Relaxed structures: InP

Films of InP with (001) faces were cut to different thicknesses. Each has the bulk's composition, and bare surfaces. The in-plane lattice was held at the bulk's, and all atoms relaxed.

The (001) surface of InP (Fm-3m), 8.2 Å film, relaxed in PBEsol (our DFT code):
6
Lattice="3.8591 0 0 0 3.8591 0 0 0 18.4597" pbc="T T F"
P 0 0 6.446
In 1.93 1.93 6.578
In 0 0 9.23
P 1.93 1.93 9.23
In 1.93 1.93 11.881
P 0 0 12.014

The (001) surface of InP (Fm-3m), 8.2 Å film, relaxed in PBE (Quantum ESPRESSO):
6
Lattice="3.9196 0 0 0 3.9196 0 0 0 18.4597" pbc="T T F"
P 0 0 6.413
In 1.96 1.96 6.543
In 0 0 9.23
P 1.96 1.96 9.23
In 1.96 1.96 11.917
P 0 0 12.047

The (001) surface of InP (Fm-3m), 8.2 Å film, relaxed in r2SCAN (our DFT code):
6
Lattice="3.8859 0 0 0 3.8859 0 0 0 18.4597" pbc="T T F"
P 0 0 6.441
In 1.943 1.943 6.565
In 0 0 9.23
P 1.943 1.943 9.23
In 1.943 1.943 11.894
P 0 0 12.019

The (001) surface of InP (Fm-3m), 10.9 Å film, relaxed in PBEsol (our DFT code):
8
Lattice="3.8591 0 0 0 3.8591 0 0 0 21.1895" pbc="T T F"
P 0 0 6.45
In 1.93 1.93 6.648
In 0 0 9.138
P 1.93 1.93 9.325
P 0 0 11.864
In 1.93 1.93 12.052
In 0 0 14.541
P 1.93 1.93 14.74

The (001) surface of InP (Fm-3m), 10.9 Å film, relaxed in PBE (Quantum ESPRESSO):
8
Lattice="3.9196 0 0 0 3.9196 0 0 0 21.1895" pbc="T T F"
P 0 0 6.397
In 1.96 1.96 6.593
In 0 0 9.118
P 1.96 1.96 9.306
P 0 0 11.884
In 1.96 1.96 12.072
In 0 0 14.597
P 1.96 1.96 14.792

The (001) surface of InP (Fm-3m), 10.9 Å film, relaxed in r2SCAN (our DFT code):
8
Lattice="3.8859 0 0 0 3.8859 0 0 0 21.1895" pbc="T T F"
P 0 0 6.431
In 1.943 1.943 6.623
In 0 0 9.14
P 1.943 1.943 9.301
P 0 0 11.889
In 1.943 1.943 12.05
In 0 0 14.567
P 1.943 1.943 14.759

The (001) surface of InP (Fm-3m), 13.6 Å film, relaxed in PBEsol (our DFT code):
10
Lattice="3.8591 0 0 0 3.8591 0 0 0 23.9193" pbc="T T F"
P 0 0 6.459
In 1.93 1.93 6.605
In 0 0 9.178
P 1.93 1.93 9.301
P 0 0 11.96
In 1.93 1.93 11.96
P 1.93 1.93 14.618
In 0 0 14.741
In 1.93 1.93 17.314
P 0 0 17.46

The (001) surface of InP (Fm-3m), 13.6 Å film, relaxed in PBE (Quantum ESPRESSO):
10
Lattice="3.9196 0 0 0 3.9196 0 0 0 23.9193" pbc="T T F"
P 0 0 6.382
In 1.96 1.96 6.524
In 0 0 9.135
P 1.96 1.96 9.259
P 0 0 11.96
In 1.96 1.96 11.96
P 1.96 1.96 14.661
In 0 0 14.784
In 1.96 1.96 17.395
P 0 0 17.538

The (001) surface of InP (Fm-3m), 13.6 Å film, relaxed in r2SCAN (our DFT code):
10
Lattice="3.8859 0 0 0 3.8859 0 0 0 23.9193" pbc="T T F"
P 0 0 6.431
In 1.943 1.943 6.583
In 0 0 9.169
P 1.943 1.943 9.275
P 0 0 11.96
In 1.943 1.943 11.96
P 1.943 1.943 14.644
In 0 0 14.751
In 1.943 1.943 17.337
P 0 0 17.488

The (001) surface of InP (Fm-3m), 16.4 Å film, relaxed in PBEsol (our DFT code):
12
Lattice="3.8591 0 0 0 3.8591 0 0 0 26.6491" pbc="T T F"
P 0 0 6.424
In 1.93 1.93 6.622
In 0 0 9.13
P 1.93 1.93 9.31
P 0 0 11.954
In 1.93 1.93 11.997
In 0 0 14.652
P 1.93 1.93 14.695
P 0 0 17.339
In 1.93 1.93 17.519
In 0 0 20.027
P 1.93 1.93 20.225

The (001) surface of InP (Fm-3m), 16.4 Å film, relaxed in PBE (Quantum ESPRESSO):
12
Lattice="3.9196 0 0 0 3.9196 0 0 0 26.6491" pbc="T T F"
P 0 0 6.321
In 1.96 1.96 6.519
In 0 0 9.059
P 1.96 1.96 9.248
P 0 0 11.939
In 1.96 1.96 11.974
In 0 0 14.675
P 1.96 1.96 14.71
P 0 0 17.401
In 1.96 1.96 17.59
In 0 0 20.13
P 1.96 1.96 20.329

The (001) surface of InP (Fm-3m), 16.4 Å film, relaxed in r2SCAN (our DFT code):
12
Lattice="3.8859 0 0 0 3.8859 0 0 0 26.6491" pbc="T T F"
P 0 0 6.405
In 1.943 1.943 6.591
In 0 0 9.127
P 1.943 1.943 9.279
P 0 0 11.949
In 1.943 1.943 11.988
In 0 0 14.662
P 1.943 1.943 14.7
P 0 0 17.37
In 1.943 1.943 17.522
In 0 0 20.059
P 1.943 1.943 20.245
